Relaxed structures: SrAs

Films of SrAs with (100) faces were cut to different thicknesses. Each has the bulk's composition, and bare surfaces. The in-plane lattice was held at the bulk's, and all atoms relaxed.

SrAs (Immm), relaxed in r2SCAN+D3(BJ):
{"group": "Immm", "cell": {"a": 4.618, "b": 6.762, "c": 8.237}, "sites": [["As", "4g", 0, 0.3163, 0], ["Sr", "4i", 0, 0, 0.2772]]}

The (100) surface of SrAs (Immm), 6.9 Å film, relaxed in r2SCAN:
12
Lattice="6.8025 0 0 0 8.2789 0 0 0 17.5737" pbc="T T F"
As 1.227 4.139 6.476
As 5.575 4.139 6.476
Sr 3.401 2.09 6.677
Sr 3.401 6.189 6.677
As 2.155 0 8.787
As 4.647 0 8.787
Sr 0 2.354 8.787
Sr 0 5.925 8.787
Sr 3.401 2.09 10.897
Sr 3.401 6.189 10.897
As 1.227 4.139 11.097
As 5.575 4.139 11.097

The (100) surface of SrAs (Immm), 6.9 Å film, relaxed in PBEsol:
12
Lattice="6.7624 0 0 0 8.1937 0 0 0 17.5737" pbc="T T F"
As 1.224 4.097 6.54
As 5.539 4.097 6.54
Sr 3.381 2.051 6.696
Sr 3.381 6.142 6.696
As 2.141 0 8.787
As 4.622 0 8.787
Sr 0 2.301 8.787
Sr 0 5.893 8.787
Sr 3.381 2.051 10.877
Sr 3.381 6.142 10.877
As 1.224 4.097 11.034
As 5.539 4.097 11.034

The (100) surface of SrAs (Immm), 9.1 Å film, relaxed in r2SCAN:
16
Lattice="6.8025 0 0 0 8.2789 0 0 0 19.8605" pbc="T T F"
Sr 3.401 2.084 6.618
As 1.228 4.139 6.606
As 5.575 4.139 6.606
Sr 3.401 6.195 6.618
As 2.153 0 8.592
As 4.649 0 8.592
Sr 0 2.307 8.819
Sr 0 5.972 8.819
Sr 3.401 1.832 11.041
Sr 3.401 6.446 11.041
As 1.248 4.139 11.269
As 5.554 4.139 11.269
Sr 0 2.056 13.242
Sr 0 6.223 13.242
As 2.174 0 13.255
As 4.629 0 13.255

The (100) surface of SrAs (Immm), 9.1 Å film, relaxed in PBEsol:
16
Lattice="6.7624 0 0 0 8.1937 0 0 0 19.8605" pbc="T T F"
Sr 3.381 2.059 6.663
As 1.225 4.097 6.666
As 5.537 4.097 6.666
Sr 3.381 6.135 6.663
As 2.136 0 8.605
As 4.627 0 8.605
Sr 0 2.277 8.851
Sr 0 5.917 8.851
Sr 3.381 1.82 11.009
Sr 3.381 6.374 11.009
As 1.246 4.097 11.256
As 5.517 4.097 11.256
As 2.156 0 13.195
As 4.606 0 13.195
Sr 0 2.038 13.198
Sr 0 6.156 13.198

The (100) surface of SrAs (Immm), 11.4 Å film, relaxed in r2SCAN:
20
Lattice="6.8025 0 0 0 8.2789 0 0 0 22.1474" pbc="T T F"
As 1.226 4.139 6.477
As 5.576 4.139 6.477
Sr 3.401 2.092 6.643
Sr 3.401 6.187 6.643
As 2.156 0 8.675
As 4.647 0 8.675
Sr 0 2.324 8.727
Sr 0 5.955 8.727
Sr 3.401 1.845 11.074
As 1.25 4.139 11.074
As 5.553 4.139 11.074
Sr 3.401 6.434 11.074
Sr 0 2.324 13.42
Sr 0 5.955 13.42
As 2.156 0 13.473
As 4.647 0 13.473
Sr 3.401 2.092 15.504
Sr 3.401 6.187 15.504
As 1.226 4.139 15.67
As 5.576 4.139 15.67

The (100) surface of SrAs (Immm), 11.4 Å film, relaxed in PBEsol:
20
Lattice="6.7624 0 0 0 8.1937 0 0 0 22.1474" pbc="T T F"
As 1.223 4.097 6.541
As 5.54 4.097 6.541
Sr 3.381 2.068 6.716
Sr 3.381 6.125 6.716
As 2.138 0 8.714
As 4.624 0 8.714
Sr 0 2.294 8.765
Sr 0 5.899 8.765
Sr 3.381 1.829 11.074
As 1.246 4.097 11.074
As 5.516 4.097 11.074
Sr 3.381 6.364 11.074
As 2.138 0 13.434
As 4.624 0 13.434
Sr 0 2.294 13.382
Sr 0 5.899 13.382
Sr 3.381 2.068 15.431
Sr 3.381 6.125 15.431
As 1.223 4.097 15.606
As 5.54 4.097 15.606

The (100) surface of SrAs (Immm), 13.7 Å film, relaxed in r2SCAN:
24
Lattice="6.8025 0 0 0 8.2789 0 0 0 24.4342" pbc="T T F"
As 1.227 4.139 6.52
As 5.576 4.139 6.52
Sr 3.401 2.086 6.594
Sr 3.401 6.193 6.594
As 2.154 0 8.597
As 4.648 0 8.597
Sr 0 2.316 8.756
Sr 0 5.963 8.756
Sr 3.401 1.844 11.007
Sr 3.401 6.435 11.007
As 1.248 4.139 11.142
As 5.555 4.139 11.142
As 2.154 0 13.292
As 4.649 0 13.292
Sr 0 2.295 13.427
Sr 0 5.984 13.427
Sr 3.401 1.823 15.679
Sr 3.401 6.456 15.679
As 1.247 4.139 15.837
As 5.556 4.139 15.837
Sr 0 2.053 17.84
Sr 0 6.226 17.84
As 2.174 0 17.915
As 4.628 0 17.915

The (100) surface of SrAs (Immm), 13.7 Å film, relaxed in PBEsol:
24
Lattice="6.7624 0 0 0 8.1937 0 0 0 24.4342" pbc="T T F"
As 1.224 4.097 6.614
As 5.538 4.097 6.614
Sr 3.381 2.061 6.679
Sr 3.381 6.132 6.679
As 2.137 0 8.648
As 4.625 0 8.648
Sr 0 2.286 8.821
Sr 0 5.907 8.821
Sr 3.381 1.832 11.018
Sr 3.381 6.362 11.018
As 1.244 4.097 11.167
As 5.518 4.097 11.167
As 2.137 0 13.267
As 4.625 0 13.267
Sr 0 2.265 13.416
Sr 0 5.929 13.416
Sr 3.381 1.81 15.613
Sr 3.381 6.383 15.613
As 1.244 4.097 15.786
As 5.518 4.097 15.786
As 2.157 0 17.821
As 4.605 0 17.821
Sr 0 2.036 17.755
Sr 0 6.158 17.755

The (100) surface of SrAs (Immm), 13.7 Å film, relaxed in r2SCAN+D3(BJ):
24
Lattice="6.7648 0 0 0 8.2378 0 0 0 24.4342" pbc="T T F"
Sr 3.382 2.066 6.61
As 1.224 4.119 6.551
As 5.541 4.119 6.551
Sr 3.382 6.171 6.61
As 2.138 0 8.62
As 4.627 0 8.62
Sr 0 2.304 8.783
Sr 0 5.934 8.783
Sr 3.382 1.839 11.011
Sr 3.382 6.399 11.011
As 1.245 4.119 11.154
As 5.52 4.119 11.154
As 2.138 0 13.28
As 4.627 0 13.28
Sr 0 2.28 13.423
Sr 0 5.957 13.423
Sr 3.382 1.815 15.651
Sr 3.382 6.422 15.651
As 1.244 4.119 15.814
As 5.521 4.119 15.814
Sr 0 2.052 17.824
Sr 0 6.185 17.824
As 2.159 0 17.884
As 4.606 0 17.884
